Monoclinic Sn7Ge6Pb2Si from first principles

Sn7Ge6Pb2Si was derived from Sn7Ge6Si3 (Pm; itself made from Sn by substitution) by replacing 66.7% of the Si by Pb in an ordered pattern.

Structure relaxed by r2SCAN in a DFT program. Relaxed separately: PBEsol, the machine-learned potential SevenNet-l3i5 and the hybrid HISS.

Computing times, on virtual CPUs of a shared AMD EPYC server
Method | k-points | One run
r2SCAN | 6×8×2 | 2.7 min on 2 CPUs
PBEsol | 6×8×2 | 2 min on 2 CPUs
HSE06 | 6×8×2 | 2 min on 12 CPUs
HISS | 6×8×2 | 2.4 min on 12 CPUs
SevenNet-l3i5 | n/a | under 1 s on 1 CPU
One run is the wall time to compute the 16-atom cell from scratch, at fixed geometry with those k-points, plus any analysis of its bands, orbitals and charges, which differs between methods.

HISS tends to make a metal's bands too wide and its moments too large, so a GGA is often nearer to measurement. HISS is a doubly range-separated hybrid on PBE, with exact exchange only at middle range. The density of states is a broadened average over interpolated bands, and can be 20% or more from the value at the Fermi level itself.

Property | r2SCAN | PBEsol | SevenNet-l3i5 | HISS
Formation energy (eV/atom) | 0.108 | 0.116 | 0.094 | n/a
Volume per atom (Å³) | 30.05 | 29.80 | 30.85 | 29.27
Bulk modulus (GPa) | n/a | n/a | 47 | n/a
Density of states within 0.4 eV of E_F (states/eV per atom) | 0.09 | 0.13 | n/a | 0.03

It has no band gap in r2SCAN. It has none in HSE06 or HISS either.

At 0 K, SevenNet-l3i5 finds no imaginary vibration in a supercell of 64 atoms. In r2SCAN it is unstable against its elements.

The crystal is monoclinic (Pm). Its primitive cell in extended XYZ format, in Å:
16
Lattice="6.2206 0 -0.0084 0 4.3847 0 -0.0245 0 17.6276" pbc="T T T"
Pb 3.194 0 0.248
Pb 4.491 2.192 4.237
Si 1.408 0 2.316
Ge 4.838 2.192 0.203
Ge 0.104 2.192 2.183
Ge 2.839 0 4.27
Ge 1.579 0 6.411
Ge 4.685 2.192 8.648
Ge 1.591 0 15.621
Sn 0.054 2.192 6.543
Sn 3.181 0 8.551
Sn 6.086 2.192 10.881
Sn 1.581 0 10.898
Sn 2.973 0 13.362
Sn 4.686 2.192 13.32
Sn 0.08 2.192 15.643